Computed properties of Ba7CaSn8O24 (Pm-3m)

This crystal was derived from Sr7CaTi8O24 (Pm-3m) by replacing Ti by Zr, then replacing Sr by Ba, then replacing Zr by Sn.

PBE: plane-wave DFT (Quantum ESPRESSO), gave the structure
SevenNet-l3i5+D3(BJ): machine-learned potential, relaxed for itself
PBEsol: plane-wave DFT (VASP), at the PBE geometry

Computing times, on virtual CPUs of a shared server
Method | k-points | One run
PBE (Quantum ESPRESSO) | 3×3×3 | 4.2 min on 16 CPUs
PBEsol (VASP) | 3×3×3 | not given
SevenNet-l3i5+D3(BJ) | n/a | 2.3 s on 1 CPU
One run is the wall time to compute the 40-atom cell from scratch, at fixed geometry with those k-points, plus any analysis of its bands, orbitals and charges, which differs between methods.

Property | Method and value
Band gap (eV) | PBE gives 0.54, PBEsol gives 0.42
Formation energy (eV/atom) | PBE gives −2.143, SevenNet-l3i5+D3(BJ) gives −2.302
Volume per atom (Å³) | PBE gives 14.47, SevenNet-l3i5+D3(BJ) gives 14.27
Harmonic-mean electron mass (m_e) | PBEsol gives 0.133
Harmonic-mean hole mass (m_e) | PBEsol gives 0.97

In PBE the gap is direct; the valence edge is mainly O p; the conduction edge is mainly Sn s and O s. Local-orbital LDA in the program SIESTA disagrees on the band gap, giving 0.10 eV.

At 0 K, SevenNet-l3i5+D3(BJ) finds it unstable, with imaginary vibration at the zone centre (down to 91i cm⁻¹).

data_Ba7CaSn8O24
_symmetry_space_group_name_H-M 'Pm-3m'
_symmetry_Int_Tables_number 221
_cell_length_a 8.334
_cell_length_b 8.334
_cell_length_c 8.334
_cell_angle_alpha 90
_cell_angle_beta 90
_cell_angle_gamma 90
loop_
_atom_site_label
_atom_site_fract_x
_atom_site_fract_y
_atom_site_fract_z
O1 0.2546 0.2546 0.5
O2 0 0.2509 0.2509
Ca1 0.5 0.5 0.5
Sn1 0.2513 0.2513 0.2513
Ba1 0 0.5 0.5
Ba2 0 0 0.5
Ba3 0 0 0